Relaxed structures: Ba6PdN

The amount of Pb in Ba6PdN was varied, by putting it in place of one Pd atom in cells of 48 and 32 atoms. In each cell the atoms and the lattice relaxed.

Ba6PdN (C2/m), relaxed in PBEsol:
{"group": "C2/m", "cell": {"a": 7.492, "b": 13.143, "c": 7.402, "beta": 108.69}, "sites": [["Ba", "4i", 0.2395, 0.5, 0.2773], ["Ba", "8j", 0.2158, 0.3554, 0.7339], ["N", "2d", 0, 0.5, 0.5], ["Pd", "2a", 0, 0, 0]]}

Ba6PdN (C2/m), relaxed in HSE06:
{"group": "C2/m", "cell": {"a": 7.685, "b": 13.686, "c": 7.575, "beta": 108.51}, "sites": [["Ba", "4i", 0.2354, 0.5, 0.2802], ["Ba", "8j", 0.2176, 0.3583, 0.7333], ["N", "2d", 0, 0.5, 0.5], ["Pd", "2a", 0, 0, 0]]}

Pb substituting for Pd in Ba6PdN (C2/m), 16.7% Pb, relaxed in r2SCAN:
{"group": "C2/m", "cell": {"a": 23.446, "b": 13.529, "c": 14.993, "beta": 108.8}, "sites": [["Ba", "4i", 0.0793, 0.5, 0.4359], ["Ba", "4i", 0.0797, 0.5, 0.9374], ["Ba", "4i", 0.0828, 0, 0.7364], ["Ba", "4i", 0.0914, 0, 0.2374], ["Ba", "4i", 0.246, 0.5, 0.8912], ["Ba", "4i", 0.2488, 0, 0.6068], ["Ba", "8j", 0.0673, 0.3547, 0.1993], ["Ba", "8j", 0.0704, 0.3578, 0.7001], ["Ba", "8j", 0.0976, 0.1418, 0.4719], ["Ba", "8j", 0.111, 0.1497, 0.9736], ["Ba", "8j", 0.2392, 0.1425, 0.3721], ["Ba", "8j", 0.2392, 0.1405, 0.8636], ["N", "4i", 0.0005, 0.5, 0.7503], ["N", "4i", 0.169, 0, 0.4219], ["N", "4i", 0.1719, 0, 0.9185], ["Pb", "2a", 0, 0, 0], ["Pd", "2c", 0, 0, 0.5], ["Pd", "4i", 0.1625, 0.5, 0.1657], ["Pd", "4i", 0.165, 0.5, 0.6631]]}

Pb substituting for Pd in Ba6PdN (C2/m), 16.7% Pb, relaxed in PBEsol:
{"group": "C2/m", "cell": {"a": 22.985, "b": 12.998, "c": 14.734, "beta": 109.03}, "sites": [["Ba", "4i", 0.0797, 0.5, 0.4391], ["Ba", "4i", 0.0806, 0.5, 0.9408], ["Ba", "4i", 0.0808, 0, 0.7332], ["Ba", "4i", 0.0927, 0, 0.2377], ["Ba", "4i", 0.2453, 0.5, 0.8884], ["Ba", "4i", 0.2489, 0.5, 0.3891], ["Ba", "8j", 0.0671, 0.3516, 0.1994], ["Ba", "8j", 0.0697, 0.3552, 0.7013], ["Ba", "8j", 0.0983, 0.1447, 0.4723], ["Ba", "8j", 0.1119, 0.1532, 0.9731], ["Ba", "8j", 0.238, 0.1436, 0.8628], ["Ba", "8j", 0.2396, 0.1455, 0.3731], ["N", "4i", 0.0004, 0.5, 0.7504], ["N", "4i", 0.1687, 0, 0.4201], ["N", "4i", 0.1701, 0, 0.9171], ["Pb", "2a", 0, 0, 0], ["Pd", "2c", 0, 0, 0.5], ["Pd", "4i", 0.1629, 0.5, 0.1653], ["Pd", "4i", 0.1649, 0.5, 0.6633]]}

Pb substituting for Pd in Ba6PdN (C2/m), 16.7% Pb, relaxed in HSE06:
{"group": "C2/m", "cell": {"a": 23.565, "b": 13.633, "c": 15.115, "beta": 109.27}, "sites": [["Ba", "4i", 0.0787, 0.5, 0.437], ["Ba", "4i", 0.0787, 0.5, 0.9376], ["Ba", "4i", 0.0844, 0, 0.7338], ["Ba", "4i", 0.0919, 0, 0.2362], ["Ba", "4i", 0.2476, 0.5, 0.8909], ["Ba", "4i", 0.2477, 0, 0.6067], ["Ba", "8j", 0.0688, 0.3561, 0.2024], ["Ba", "8j", 0.0708, 0.3588, 0.702], ["Ba", "8j", 0.0969, 0.1411, 0.4687], ["Ba", "8j", 0.1084, 0.1481, 0.9687], ["Ba", "8j", 0.2396, 0.142, 0.3736], ["Ba", "8j", 0.2398, 0.1398, 0.8661], ["N", "4i", 0.0002, 0.5, 0.7493], ["N", "4i", 0.1682, 0, 0.4211], ["N", "4i", 0.171, 0, 0.9168], ["Pb", "2a", 0, 0, 0], ["Pd", "2c", 0, 0, 0.5], ["Pd", "4i", 0.1629, 0.5, 0.1658], ["Pd", "4i", 0.1655, 0.5, 0.6642]]}

Pb substituting for Pd in Ba6PdN (C2/m), 25% Pb, relaxed in r2SCAN:
{"group": "C2/m", "cell": {"a": 18.982, "b": 13.394, "c": 14.511, "beta": 125.66}, "sites": [["Ba", "4i", 0.0494, 0, 0.7072], ["Ba", "4i", 0.0519, 0.5, 0.1933], ["Ba", "4i", 0.1915, 0.5, 0.5425], ["Ba", "4i", 0.2108, 0, 0.0648], ["Ba", "8j", 0.077, 0.3569, 0.7077], ["Ba", "8j", 0.1014, 0.1493, 0.2383], ["Ba", "8j", 0.161, 0.3534, 0.0317], ["Ba", "8j", 0.1672, 0.1403, 0.5477], ["N", "4i", 0.1197, 0.5, 0.8701], ["N", "4i", 0.13, 0, 0.3852], ["Pb", "2a", 0, 0, 0], ["Pd", "2d", 0, 0.5, 0.5], ["Pd", "4i", 0.2487, 0.5, 0.2396]]}

Pb substituting for Pd in Ba6PdN (C2/m), 25% Pb, relaxed in PBEsol:
{"group": "C2/m", "cell": {"a": 18.636, "b": 12.83, "c": 14.259, "beta": 125.74}, "sites": [["Ba", "4i", 0.0533, 0, 0.7132], ["Ba", "4i", 0.0575, 0.5, 0.1951], ["Ba", "4i", 0.1866, 0.5, 0.5402], ["Ba", "4i", 0.213, 0, 0.0689], ["Ba", "8j", 0.0761, 0.3536, 0.709], ["Ba", "8j", 0.1037, 0.1523, 0.2414], ["Ba", "8j", 0.1593, 0.3497, 0.0297], ["Ba", "8j", 0.1645, 0.1433, 0.5455], ["N", "4i", 0.1216, 0.5, 0.8703], ["N", "4i", 0.1246, 0, 0.382], ["Pb", "2a", 0, 0, 0], ["Pd", "2d", 0, 0.5, 0.5], ["Pd", "4i", 0.2488, 0.5, 0.24]]}

Pb substituting for Pd in Ba6PdN (C2/m), 25% Pb, relaxed in HSE06:
{"group": "C2/m", "cell": {"a": 19.075, "b": 13.538, "c": 14.671, "beta": 126.06}, "sites": [["Ba", "4i", 0.0489, 0, 0.702], ["Ba", "4i", 0.0505, 0.5, 0.191], ["Ba", "4i", 0.1923, 0.5, 0.5459], ["Ba", "4i", 0.2106, 0, 0.0663], ["Ba", "8j", 0.0758, 0.3579, 0.7079], ["Ba", "8j", 0.0968, 0.1474, 0.2357], ["Ba", "8j", 0.1644, 0.3552, 0.0337], ["Ba", "8j", 0.1697, 0.1394, 0.5472], ["N", "4i", 0.121, 0.5, 0.8714], ["N", "4i", 0.1288, 0, 0.3838], ["Pb", "2a", 0, 0, 0], ["Pd", "2d", 0, 0.5, 0.5], ["Pd", "4i", 0.2487, 0.5, 0.2411]]}
